Computed properties of Hf3C2N (C2/m)

The starting structure is that of HfC (Fm-3m), with 1/3 of the C replaced by N in one ordered arrangement.

Method
PBEsol: plane-wave DFT (VASP), gave the structure
PET-MAD-S 1.6: machine-learned potential, relaxed for itself

Computing times, on virtual CPUs of a shared server
Method | k-points | Work | Runs | Total CPU time
PBEsol (VASP) | 9×5×1 or 9×5×9 | 4 cells of 12 to 36 atoms, relaxed, some with phonons | 77 | 20 h
r2SCAN+rVV10 (VASP) | 9×5×1 or 9×5×9 | 4 cells of 12 to 36 atoms, fixed geometry | 7 | 6.5 h
PET-MAD-S 1.6 | n/a | 4 cells of 12 to 36 atoms, relaxed, some with phonons and elastic constants | 99 | 1.1 min
This crystal was computed as one of a series. A total includes any relaxation, mostly from another method's geometry, and further runs for band edges, spin states, other properties or references, whose cells and meshes can differ.

The density of states is a broadened average over interpolated bands, and can be 20% or more from the value at the Fermi level itself. The formation energy's elemental references include diamond-cubic C.

Structure
The crystal is monoclinic (C2/m). Its primitive cell in extended XYZ format, in Å:
12
Lattice="0 3.2321 0 -1.4839 0 6.2964 7.0371 -1.6161 -0.0026" pbc="T T T"
C 4.064 0 2.609
C -1.111 0 4.741
C 1.49 1.616 3.685
C 6.665 1.616 1.553
N 2.231 1.616 0.515
N 3.323 0 5.779
Hf 1.845 0 2.113
Hf 3.708 1.616 4.181
Hf -0.742 1.616 3.148
Hf 0 1.616 0
Hf 1.109 0 5.227
Hf 4.444 1.616 1.066

Stability
At 0 K, PBEsol finds no imaginary vibration at the zone centre.

Properties
Property | PBEsol | PET-MAD-S 1.6
Formation energy (eV/atom) | −1.405 | −1.462
Volume per atom (Å³) | 11.93 | 12.22
Bulk modulus (GPa) | n/a | 223
Density of states within 0.4 eV of E_F (states/eV per atom) | 0.19 | n/a
Highest phonon at Γ (cm⁻¹) | 697 | 668

It has no band gap in PBEsol, and the states at the Fermi level are mainly Hf d.